Relaxed structures: PdO

In PdO, a fraction x of the O atoms was replaced by S. Every composition used one cell of 8 atoms with 4 of these sites, and the atoms and the lattice relaxed.

PdO (P42/mmc), relaxed in SCAN+rVV10 (VASP):
{"group": "P4_2/mmc", "cell": {"a": 3.04, "c": 5.34}, "sites": [["O", "2e", 0, 0, 0.25], ["Pd", "2c", 0, 0.5, 0]]}

Pd4SO3 (I-42m), relaxed in PBEsol (VASP):
{"group": "I-42m", "cell": {"a": 4.418, "c": 11.176}, "sites": [["O", "2b", 0, 0, 0.5], ["O", "4e", 0, 0, 0.2458], ["Pd", "8i", 0.2412, 0.2412, 0.371], ["S", "2a", 0, 0, 0]]}

Pd2SO (Fmmm), relaxed in PBEsol (VASP):
{"group": "Fmmm", "cell": {"a": 6.432, "b": 6.464, "c": 11.625}, "sites": [["O", "8i", 0, 0, 0.1311], ["Pd", "8c", 0, 0.25, 0.25], ["Pd", "8g", 0.2301, 0, 0], ["S", "8i", 0, 0, 0.381]]}

Pd2SO (Fmmm), relaxed in LDA (GPAW):
{"group": "Fmmm", "cell": {"a": 6.349, "b": 6.389, "c": 11.575}, "sites": [["O", "8i", 0, 0, 0.3685], ["Pd", "8c", 0, 0.25, 0.25], ["Pd", "8g", 0.2299, 0, 0.5], ["S", "8i", 0, 0, 0.119]]}

Pd2SO (Fmmm), relaxed in SCAN+rVV10 (VASP):
{"group": "Fmmm", "cell": {"a": 6.446, "b": 6.483, "c": 11.627}, "sites": [["O", "8i", 0, 0, 0.131], ["Pd", "8c", 0, 0.25, 0.25], ["Pd", "8g", 0.2313, 0, 0], ["S", "8i", 0, 0, 0.3808]]}

Pd4S3O (I-42m), relaxed in PBEsol (VASP):
{"group": "I-42m", "cell": {"a": 4.718, "c": 11.925}, "sites": [["O", "2b", 0, 0, 0.5], ["Pd", "8i", 0.2385, 0.2385, 0.6208], ["S", "2a", 0, 0, 0], ["S", "4e", 0, 0, 0.2423]]}
